Relaxed structures: LiInTe2

Films of LiInTe2 with (11-20) faces were cut to different thicknesses. Each has the bulk's composition, and bare surfaces. Indices refer to the conventional cell of the ordered crystal (P3m1). The in-plane lattice was held at the bulk's, and all atoms relaxed.

LiInTe2 (P3m1), relaxed in PBEsol (GPAW):
{"group": "P3m1", "cell": {"a": 4.505, "c": 7.276}, "sites": [["In", "1c", "2/3", "1/3", 0.5288], ["Li", "1b", "1/3", "2/3", 0.959], ["Te", "1b", "1/3", "2/3", 0.3551], ["Te", "1c", "2/3", "1/3", 0.8971]]}

The (11-20) surface of LiInTe2 (P3m1), 4.5 Å film, relaxed in PBEsol (GPAW):
8
Lattice="7.2757 0 0 0 7.8029 0 0 0 15.2525" pbc="T T F"
Te 0.986 6.469 6.027
Te 4.776 1.406 6.468
In 3.357 6.928 7.097
Li 0.048 0.803 7.419
Li 0.048 4.705 7.833
In 3.357 3.026 8.156
Te 4.776 5.307 8.784
Te 0.986 2.567 9.226

The (11-20) surface of LiInTe2 (P3m1), 6.8 Å film, relaxed in PBEsol (GPAW):
12
Lattice="7.2757 0 0 0 7.8029 0 0 0 17.5049" pbc="T T F"
Te 0.92 6.177 6.167
Te 4.645 1.498 6.409
Li 0.052 0.865 6.818
In 3.303 6.984 6.916
Te 0.861 2.546 8.752
In 3.578 2.654 8.752
Li 0.464 5.249 8.752
Te 4.758 5.321 8.752
In 3.303 6.984 10.589
Li 0.052 0.865 10.687
Te 4.645 1.498 11.096
Te 0.92 6.177 11.338

The (11-20) surface of LiInTe2 (P3m1), 9.0 Å film, relaxed in PBEsol (GPAW):
16
Lattice="7.2757 0 0 0 7.8029 0 0 0 19.7574" pbc="T T F"
Te 0.809 6.594 5.968
Te 4.898 1.347 6.81
In 3.189 7.025 6.968
Li 7.251 0.358 8.11
Li 0.356 5.183 8.238
Te 4.722 5.298 8.621
In 3.544 2.686 8.831
Te 0.841 2.72 9.158
Te 0.841 6.622 10.6
In 3.544 6.587 10.927
Te 4.722 1.396 11.136
Li 0.356 1.281 11.519
Li 7.251 4.26 11.648
In 3.189 3.124 12.79
Te 4.898 5.249 12.947
Te 0.809 2.693 13.789

The (11-20) surface of LiInTe2 (P3m1), 11.3 Å film, relaxed in PBEsol (GPAW):
20
Lattice="7.2757 0 0 0 7.8029 0 0 0 22.0099" pbc="T T F"
Te 0.928 6.182 6.027
Te 4.638 1.425 6.512
Li 0.028 0.771 6.885
In 3.236 6.939 7.018
Li 0.385 5.267 8.566
Te 0.785 2.599 8.673
In 3.479 2.659 8.744
Te 4.733 5.273 8.782
Li 0.359 1.332 11.005
Te 4.73 1.399 11.005
Te 0.818 6.46 11.005
In 3.506 6.608 11.005
Te 4.733 5.273 13.228
Te 0.785 2.599 13.337
In 3.479 2.659 13.266
Li 0.385 5.267 13.444
In 3.236 6.939 14.992
Li 0.028 0.771 15.125
Te 4.638 1.425 15.497
Te 0.928 6.182 15.983
